Relaxed structures: Pd3Bi2S2

One point defect at a time was put into Pd3Bi2S2: S-on-Pd antisite; Bi vacancy; Bi interstitial. The perfect cell has 28 atoms. Its lattice was held, and the atoms relaxed.

A neutral S-on-Pd antisite in Pd3Bi2S2 (I213), 28-atom cell, relaxed in r2SCAN:
28
Lattice="0 -8.3897 0 0 0 -8.3897 8.3897 0 0" pbc="T T T"
Pd 6.266 -3.819 -8.355
S 4.318 -0.298 -8.252
S 3.933 -3.834 -8.08
S 4.539 -6.66 -7.774
Bi 1.966 -6.408 -6.495
Bi 2.27 -2.214 -6.491
Pd 0.303 -4.164 -6.323
Pd 8.145 -0.08 -6.334
Bi 6.606 -6.23 -6.061
Bi 6.365 -2.173 -6.148
S 4.4 -8.132 -4.493
Pd 4.136 -2.062 -4.447
Pd 2.085 -8.1 -4.271
S 3.982 -4.395 -4.343
S 8.169 -8.215 -4.012
S 0.269 -4.476 -3.994
Pd 6.311 -4.345 -4.019
Pd 8.382 -2.151 -3.995
Bi 2.048 -6.247 -2.225
Bi 2.093 -2.041 -2.203
Pd 4.376 -0.069 -2.203
Bi 6.317 -2.071 -2.108
Bi 6.026 -6.145 -1.951
Pd 3.885 -4.136 -2.012
Pd 8.36 -6.284 -0.362
S 0.182 -3.96 -0.269
S 8.067 -0.213 -0.287
Pd 1.984 -0.248 -0.09

A neutral S-on-Pd antisite in Pd3Bi2S2 (I213), 28-atom cell, relaxed in PBEsol:
28
Lattice="0 -8.2909 0 0 0 -8.2909 8.2909 0 0" pbc="T T T"
Pd 6.343 -3.833 -8.287
S 4.221 -0.279 -8.114
S 4.027 -3.817 -8.03
S 4.258 -6.392 -7.791
Bi 1.921 -6.326 -6.279
Bi 2.163 -2.078 -6.273
Bi 6.437 -6.072 -6.172
Pd 0.303 -4.077 -6.229
Pd 8.013 -0.038 -6.234
Bi 6.225 -2.113 -6.135
S 4.343 -8.056 -4.432
S 3.925 -4.401 -4.368
Pd 4.12 -2.081 -4.323
Pd 2.03 -8.113 -4.165
Pd 6.241 -4.311 -4.031
Pd 0.007 -2.096 -4.002
S 8.015 -8.072 -3.928
S 0.272 -4.418 -3.926
Bi 2.131 -6.234 -2.15
Pd 3.946 -4.075 -2.059
Bi 2.021 -2.104 -2.095
Bi 6.256 -2.055 -2.09
Pd 4.298 -0.097 -2.144
Bi 6.038 -6.159 -2.007
Pd 0.007 -6.21 -0.335
S 0.339 -3.912 -0.271
S 7.913 -0.21 -0.273
Pd 1.909 -0.257 -0.068

A neutral Bi vacancy in Pd3Bi2S2 (I213), 28-atom cell, relaxed in r2SCAN:
{"group": "R3", "cell": {"a": 11.865, "c": 14.531}, "sites": [["Bi", "3a", 0, 0, 0.7404], ["Bi", "9b", 0.0067, 0.5159, 0.7551], ["Bi", "9b", 0.1627, 0.3423, 0.5813], ["Pd", "9b", 0.0822, 0.6789, 0.9252], ["Pd", "9b", 0.1074, 0.6752, 0.4273], ["Pd", "9b", 0.17, 0.0662, 0.5719], ["Pd", "9b", 0.1811, 0.0721, 0.0769], ["S", "3a", 0, 0, 0.4664], ["S", "3a", 0, 0, 0.9825], ["S", "9b", 0.0159, 0.4862, 0.0054], ["S", "9b", 0.0218, 0.481, 0.5115]]}

A neutral Bi vacancy in Pd3Bi2S2 (I213), 28-atom cell, relaxed in PBEsol:
{"group": "R3", "cell": {"a": 11.725, "c": 14.36}, "sites": [["Bi", "3a", 0, 0, 0.7478], ["Bi", "9b", 0.0026, 0.5087, 0.7521], ["Bi", "9b", 0.1632, 0.3371, 0.5828], ["Pd", "9b", 0.0829, 0.6764, 0.9227], ["Pd", "9b", 0.104, 0.6749, 0.4258], ["Pd", "9b", 0.171, 0.0721, 0.5754], ["Pd", "9b", 0.1789, 0.0734, 0.0762], ["S", "3a", 0, 0, 0.4683], ["S", "3a", 0, 0, 0.9782], ["S", "9b", 0.0204, 0.4798, 0.5108], ["S", "9b", 0.0206, 0.4859, 0.007]]}

A neutral Bi interstitial in Pd3Bi2S2 (I213), 28-atom cell, relaxed in r2SCAN:
29
Lattice="0 -8.3897 0 0 0 -8.3897 8.3897 0 0" pbc="T T T"
Bi 4.719 -6.415 -8.315
Pd 2.394 -5.099 -8.256
Pd 2.01 -0.288 -8.323
Pd 6.423 -3.932 -8.232
S 4.339 -0.575 -8.177
S 4.132 -3.481 -8.13
Pd 0.383 -4.214 -6.337
Pd 8.156 -0.055 -6.32
Bi 2.129 -2.076 -6.208
Bi 1.923 -6.609 -6.138
Bi 6.697 -6.131 -6.083
Bi 6.402 -2.178 -6.122
S 4.519 -8.234 -4.459
S 3.992 -4.495 -4.357
Pd 4.233 -2.168 -4.434
Pd 2.208 -8.388 -4.023
S 8.236 -8.299 -3.979
S 0.334 -4.482 -3.989
Pd 6.313 -4.343 -4.003
Pd 0.021 -2.203 -3.926
Bi 6.474 -6.588 -2.478
Bi 2.038 -6.222 -2.344
Pd 3.99 -4.043 -2.06
Bi 2.103 -2.047 -2.062
Pd 4.44 -0.191 -2.139
Bi 6.332 -2.207 -2.043
Pd 8.312 -6.265 -0.489
S 0.296 -3.931 -0.315
S 8.103 -0.197 -0.261

A neutral Bi interstitial in Pd3Bi2S2 (I213), 28-atom cell, relaxed in PBEsol:
29
Lattice="0 -8.2909 0 0 0 -8.2909 8.2909 0 0" pbc="T T T"
Pd 2.02 -0.248 -8.27
Bi 4.609 -6.356 -8.195
Pd 2.317 -4.948 -8.156
Pd 6.316 -3.959 -8.158
S 4.322 -0.647 -8.075
S 4.08 -3.418 -8.018
Pd 0.328 -4.131 -6.288
Bi 2.115 -2.053 -6.161
Pd 8.128 -0.065 -6.241
Bi 6.305 -2.128 -6.09
Bi 1.96 -6.465 -5.993
Bi 6.61 -6.093 -5.978
S 4.489 -8.126 -4.427
S 3.925 -4.474 -4.315
Pd 4.182 -2.154 -4.332
S 0.338 -4.442 -3.957
Pd 6.234 -4.223 -3.979
Pd 2.187 -0.09 -3.991
S 8.14 -8.172 -3.916
Pd 0.021 -2.168 -3.928
Bi 6.386 -6.465 -2.455
Bi 2.034 -6.234 -2.287
Pd 4.358 -0.143 -2.104
Pd 3.999 -4.051 -2.021
Bi 2.066 -2.094 -2.027
Bi 6.284 -2.129 -2.005
Pd 8.185 -6.181 -0.439
S 0.258 -3.856 -0.356
S 8.02 -0.197 -0.264
